Relaxed structures: Ca3Pt7Cu2

One point defect at a time was put into Ca3Pt7Cu2: Ca vacancy (16-fold site); Cu-on-Ca antisite (16-fold site); Cu-on-Pt antisite (6-fold site). The perfect cell has 36 atoms. Its lattice was held, and the atoms relaxed.

Ca3Pt7Cu2 (C2/m), relaxed in r2SCAN:
{"group": "C2/m", "cell": {"a": 9.324, "b": 5.383, "c": 9.052, "beta": 110.08}, "sites": [["Ca", "2a", 0, 0, 0], ["Ca", "4i", 0.1409, 0, 0.4226], ["Cu", "4i", 0.1666, 0.5, 0.0001], ["Pt", "2d", 0, 0.5, 0.5], ["Pt", "4i", 0.0819, 0.5, 0.2418], ["Pt", "8j", 0.17, 0.248, 0.7582]]}

Ca3Pt7Cu2 (C2/m), relaxed in PBEsol:
{"group": "C2/m", "cell": {"a": 9.265, "b": 5.349, "c": 9.006, "beta": 110.06}, "sites": [["Ca", "2a", 0, 0, 0], ["Ca", "4i", 0.1411, 0, 0.4231], ["Cu", "4i", 0.1665, 0.5, 0.9998], ["Pt", "2d", 0, 0.5, 0.5], ["Pt", "4i", 0.0822, 0.5, 0.2425], ["Pt", "8j", 0.1698, 0.2479, 0.7575]]}

A neutral Ca vacancy (16-fold site) in Ca3Pt7Cu2 (C2/m), 36-atom cell, relaxed in r2SCAN:
35
Lattice="-2.6917 1.5541 8.5016 8.0752 -4.6622 0 8.0752 4.6622 0" pbc="T T T"
Cu 5.412 -3.125 0
Cu 2.701 -1.559 0.011
Ca 0.011 -0.006 0.307
Pt 8.072 0.018 2.046
Pt 4.02 2.325 2.046
Pt 4.061 -2.345 2.053
Pt 6.725 -2.333 2.064
Pt 9.428 -2.326 2.057
Pt 2.7 0.008 2.058
Pt 13.458 0.005 2.064
Pt 6.728 2.323 2.057
Pt 9.418 2.32 2.058
Ca 5.384 -0.001 3.6
Ca 10.768 0.001 3.6
Pt 2.732 -1.577 4.242
Pt 8.073 -1.509 4.246
Pt 5.344 3.088 4.246
Ca 2.489 1.438 4.806
Ca 8.074 1.788 4.806
Ca 5.57 -3.216 4.86
Pt 4.064 -0.786 6.424
Pt 9.424 -0.751 6.427
Pt 6.725 -0.748 6.428
Pt 5.362 1.538 6.427
Pt 10.787 1.536 6.424
Pt 4.01 3.874 6.428
Pt 1.347 -0.778 6.475
Pt 0.003 1.55 6.481
Pt 6.734 3.884 6.481
Cu 8.065 -1.54 8.501
Cu 5.376 -0.005 8.49
Cu 10.767 0.009 8.49
Ca 2.686 1.554 8.489
Ca 8.072 1.56 8.489
Cu 5.366 3.11 8.501

A neutral Ca vacancy (16-fold site) in Ca3Pt7Cu2 (C2/m), 36-atom cell, relaxed in PBEsol:
35
Lattice="-2.6747 1.5442 8.4599 8.0241 -4.6327 0 8.0241 4.6327 0" pbc="T T T"
Cu 2.682 -1.549 0.011
Ca 0.009 -0.005 0.275
Pt 8.021 0.018 2.044
Pt 3.995 2.31 2.044
Pt 4.033 -2.329 2.05
Pt 6.682 -2.321 2.059
Pt 9.367 -2.315 2.053
Pt 2.678 0.009 2.055
Pt 13.376 0.006 2.059
Pt 6.689 2.311 2.053
Pt 9.355 2.309 2.055
Ca 5.349 -0.001 3.584
Ca 10.7 0.001 3.584
Pt 2.708 -1.563 4.223
Pt 8.022 -1.507 4.226
Pt 5.316 3.071 4.226
Ca 5.52 -3.187 4.833
Ca 2.492 1.44 4.788
Ca 8.023 1.755 4.788
Pt 1.336 -0.771 6.433
Pt 4.037 -0.779 6.389
Pt 6.681 -0.746 6.393
Pt 9.366 -0.748 6.391
Pt 0.002 1.538 6.438
Pt 5.331 1.528 6.391
Pt 10.717 1.526 6.389
Pt 3.987 3.852 6.393
Pt 6.693 3.862 6.438
Cu 2.698 -1.558 8.458
Cu 8.015 -1.533 8.457
Cu 5.343 -0.004 8.452
Cu 10.699 0.007 8.452
Ca 2.67 1.544 8.453
Ca 8.022 1.549 8.453
Cu 5.335 3.091 8.457

A neutral Cu-on-Ca antisite (16-fold site) in Ca3Pt7Cu2 (C2/m), 36-atom cell, relaxed in r2SCAN:
36
Lattice="-2.6917 1.5541 8.5016 8.0752 -4.6622 0 8.0752 4.6622 0" pbc="T T T"
Cu 5.384 -3.108 0.035
Cu 2.696 -1.557 0.047
Cu 8.079 -1.546 0.025
Ca 5.386 -0.001 0.016
Ca 10.769 -0.002 0.016
Cu 2.688 1.55 0.034
Cu 8.077 1.559 0.034
Cu 5.378 3.101 0.025
Pt 6.747 -2.374 2.1
Pt 9.407 -2.37 2.103
Pt 4.055 -2.341 2.082
Pt 2.649 0.009 2.114
Pt 8.072 0.017 2.071
Pt 13.505 0.006 2.1
Pt 4.021 2.325 2.071
Pt 6.756 2.363 2.103
Pt 9.392 2.364 2.114
Cu 0.001 0 2.829
Ca 5.383 0.002 3.618
Ca 10.766 -0.001 3.618
Pt 2.713 -1.566 4.291
Pt 8.075 -1.529 4.283
Pt 5.361 3.095 4.283
Ca 5.544 -3.201 4.838
Ca 2.534 1.464 4.858
Ca 8.075 1.735 4.858
Pt 1.34 -0.774 6.5
Pt 4.065 -0.788 6.466
Pt 6.725 -0.749 6.462
Pt 9.423 -0.75 6.461
Pt -0.003 1.546 6.498
Pt 5.361 1.539 6.461
Pt 10.79 1.536 6.466
Pt 4.011 3.875 6.462
Pt 6.735 3.891 6.498
Ca 5.379 -3.106 8.427

A neutral Cu-on-Ca antisite (16-fold site) in Ca3Pt7Cu2 (C2/m), 36-atom cell, relaxed in PBEsol:
36
Lattice="-2.6747 1.5442 8.4599 8.0241 -4.6327 0 8.0241 4.6327 0" pbc="T T T"
Cu 5.345 -3.086 0.029
Cu 2.678 -1.546 0.045
Cu 8.028 -1.536 0.024
Ca 5.353 0 0.018
Ca 10.701 -0.003 0.018
Cu 2.673 1.536 0.027
Cu 8.03 1.55 0.027
Cu 5.345 3.081 0.024
Pt 6.703 -2.359 2.092
Pt 9.348 -2.356 2.094
Pt 4.028 -2.326 2.077
Pt 2.632 0.01 2.106
Pt 8.021 0.017 2.065
Pt 13.419 0.008 2.092
Pt 3.996 2.31 2.065
Pt 6.715 2.348 2.094
Pt 9.331 2.349 2.106
Cu -0.001 0 2.874
Ca 5.35 0.001 3.6
Ca 10.698 -0.001 3.6
Pt 2.686 -1.551 4.267
Pt 8.024 -1.532 4.259
Pt 5.339 3.082 4.259
Ca 5.493 -3.171 4.821
Ca 2.533 1.463 4.834
Ca 8.024 1.708 4.834
Pt 4.038 -0.781 6.427
Pt 6.682 -0.746 6.423
Pt 9.364 -0.747 6.421
Pt 5.329 1.53 6.421
Pt 10.719 1.526 6.427
Pt 3.987 3.852 6.423
Pt 1.329 -0.767 6.453
Pt -0.002 1.534 6.452
Pt 6.695 3.868 6.452
Ca 5.344 -3.086 8.418

A neutral Cu-on-Pt antisite (6-fold site) in Ca3Pt7Cu2 (C2/m), 36-atom cell, relaxed in r2SCAN:
{"group": "C2/m", "cell": {"a": 9.324, "b": 16.15, "c": 9.052, "beta": 110.08}, "sites": [["Ca", "2a", 0, 0, 0], ["Ca", "4g", 0, 0.3305, 0], ["Ca", "4i", 0.1386, 0, 0.4212], ["Ca", "8j", 0.1415, 0.3323, 0.4221], ["Cu", "2d", 0, 0.5, 0.5], ["Cu", "4i", 0.1631, 0.5, 0.9969], ["Cu", "8j", 0.1688, 0.1654, 0.0017], ["Pt", "4h", 0, 0.1662, 0.5], ["Pt", "4i", 0.0832, 0.5, 0.2486], ["Pt", "8j", 0.0816, 0.1659, 0.241], ["Pt", "8j", 0.1663, 0.4167, 0.7501], ["Pt", "8j", 0.1699, 0.2507, 0.7584], ["Pt", "8j", 0.1718, 0.0824, 0.7598]]}

A neutral Cu-on-Pt antisite (6-fold site) in Ca3Pt7Cu2 (C2/m), 36-atom cell, relaxed in PBEsol:
{"group": "C2/m", "cell": {"a": 9.265, "b": 16.048, "c": 9.006, "beta": 110.06}, "sites": [["Ca", "2a", 0, 0, 0], ["Ca", "4g", 0, 0.3308, 0], ["Ca", "4i", 0.1392, 0, 0.4219], ["Ca", "8j", 0.1416, 0.3325, 0.4227], ["Cu", "2d", 0, 0.5, 0.5], ["Cu", "4i", 0.1634, 0.5, 0.9972], ["Cu", "8j", 0.1686, 0.1655, 0.0013], ["Pt", "4h", 0, 0.1663, 0.5], ["Pt", "4i", 0.0831, 0.5, 0.2485], ["Pt", "8j", 0.0819, 0.166, 0.2418], ["Pt", "8j", 0.1665, 0.4167, 0.7505], ["Pt", "8j", 0.1698, 0.2507, 0.7577], ["Pt", "8j", 0.1712, 0.0824, 0.7587]]}
